Relaxed structures: Ba2TiPbO6

In Ba2TiPbO6, every Ba atom was replaced by Ca or Sr. Each began in the structure of Ba2TiPbO6, and the atoms and the lattice relaxed within its symmetry.

Ba2TiPbO6 (P4/mmm), unstable to distortion according to a learned potential, relaxed in RPBE (SIESTA):
{"group": "P4/mmm", "cell": {"a": 5.972, "c": 4.284}, "sites": [["Ba", "2e", 0, 0.5, 0.5], ["O", "1b", 0, 0, 0.5], ["O", "1d", 0.5, 0.5, 0.5], ["O", "4j", 0.2345, 0.2345, 0], ["Pb", "1c", 0.5, 0.5, 0], ["Ti", "1a", 0, 0, 0]]}

Ca2TiPbO6 (P4/mmm), unstable to distortion according to a learned potential, relaxed in PBEsol (Quantum ESPRESSO):
{"group": "P4/mmm", "cell": {"a": 5.662, "c": 4.044}, "sites": [["Ca", "2e", 0, 0.5, 0.5], ["O", "1b", 0, 0, 0.5], ["O", "1d", 0.5, 0.5, 0.5], ["O", "4j", 0.2384, 0.2384, 0], ["Pb", "1c", 0.5, 0.5, 0], ["Ti", "1a", 0, 0, 0]]}

Ca2TiPbO6 (P4/mmm), unstable to distortion according to a learned potential, relaxed in RPBE (SIESTA):
{"group": "P4/mmm", "cell": {"a": 5.792, "c": 4.161}, "sites": [["Ca", "2e", 0, 0.5, 0.5], ["O", "1b", 0, 0, 0.5], ["O", "1d", 0.5, 0.5, 0.5], ["O", "4j", 0.2366, 0.2366, 0], ["Pb", "1c", 0.5, 0.5, 0], ["Ti", "1a", 0, 0, 0]]}

Sr2TiPbO6 (P4/mmm), unstable to distortion according to a learned potential, relaxed in RPBE (SIESTA):
{"group": "P4/mmm", "cell": {"a": 5.863, "c": 4.209}, "sites": [["O", "1b", 0, 0, 0.5], ["O", "1d", 0.5, 0.5, 0.5], ["O", "4j", 0.2361, 0.2361, 0], ["Pb", "1c", 0.5, 0.5, 0], ["Sr", "2e", 0, 0.5, 0.5], ["Ti", "1a", 0, 0, 0]]}

Sr2TiPbO6 (P4/mmm), held on the lattice of Ba2TiPbO6, relaxed in PBEsol (Quantum ESPRESSO):
{"group": "P4/mmm", "cell": {"a": 5.815, "c": 4.151}, "sites": [["O", "1b", 0, 0, 0.5], ["O", "1d", 0.5, 0.5, 0.5], ["O", "4j", 0.2376, 0.2376, 0], ["Pb", "1c", 0.5, 0.5, 0], ["Sr", "2e", 0, 0.5, 0.5], ["Ti", "1a", 0, 0, 0]]}

Sr2TiPbO6 (P4/mmm), held on the lattice of Ba2TiPbO6, relaxed in RPBE (SIESTA):
{"group": "P4/mmm", "cell": {"a": 5.972, "c": 4.285}, "sites": [["O", "1b", 0, 0, 0.5], ["O", "1d", 0.5, 0.5, 0.5], ["O", "4j", 0.235, 0.235, 0], ["Pb", "1c", 0.5, 0.5, 0], ["Sr", "2e", 0, 0.5, 0.5], ["Ti", "1a", 0, 0, 0]]}
